V4GeSn3 (P2/m)

This crystal was modelled from Si4GeSn3 (P2; itself made from GeSi7 by substitution) by replacing Si by V.

We optimised the atoms and lattice with plane-wave r2SCAN in VASP, keeping the symmetry. For comparison we relaxed it with PBEsol (VASP) and the machine-learned potential PET-OMat-S.

Computing times, on virtual CPUs of a shared Intel Xeon server
Method | k-points | One run
r2SCAN (VASP) | 7×7×7 | not given
r2SCAN (GPAW) | 7×7×7 | 24 min on 8 CPUs
PBEsol (VASP) | 7×7×7 | not given
MS2 (VASP) | 7×7×7 | not given
PET-OMat-S | n/a | under 1 s on 1 CPU
One run is the wall time to compute the 8-atom cell from scratch, at fixed geometry with those k-points, plus any analysis of its bands, orbitals and charges, which differs between methods.

An atom moved by 1.2 Å as the cell relaxed, so its bonds may not be those that it was built with. The cell's proportions changed by 73% as it relaxed. A machine-learned potential finds that this structure, once disturbed, distorts and gains at least 190 meV per atom. Under r2SCAN, the cell relaxed in another spin state than its last run found. The relaxed state has a net moment of 1.8 μB per cell, against 0.7, and lies 0.116 eV per cell higher. The last r2SCAN run on this cell left a force of 0.93 eV/Å and a stress of 3.0 GPa, so it isn't at rest in the electronic state that this run found. That state may be a false one, with values that are far off. r2SCAN tends to overstate a metal's moments. The density of states is a broadened average over interpolated bands, and can be 20% or more from the value at the Fermi level itself. The spins were started parallel, and another order may lie lower.

Monoclinic, P2/m (No. 10), with a = 5.307 Å, b = 4.336 Å, c = 7.168 Å, β = 104.9°
V 2n (0.136, 1/2, 0.163), 1h (1/2, 1/2, 1/2), 1e (1/2, 1/2, 0)
Ge 1a (0, 0, 0)
Sn 1f (0, 1/2, 1/2), 2m (0.509, 0, 0.258)

Property | Method and value
Formation energy (eV/atom) | PBEsol gives 0.256, PET-OMat-S gives 0.264
Spin moment per atom (μB) | PBEsol gives 0.02
Volume per atom (Å³) | PBEsol gives 19.04, PET-OMat-S gives 19.87
Bulk modulus (GPa) | PET-OMat-S gives 83
Density of states at E_F (states/eV per atom) | PBEsol gives 1.10

Local-orbital LDA in the program CP2K has no result, as it failed a test of convergence.

At 0 K, PET-OMat-S finds it unstable, with imaginary vibration at the zone centre (down to 71i cm⁻¹). In r2SCAN it is unstable against its elements.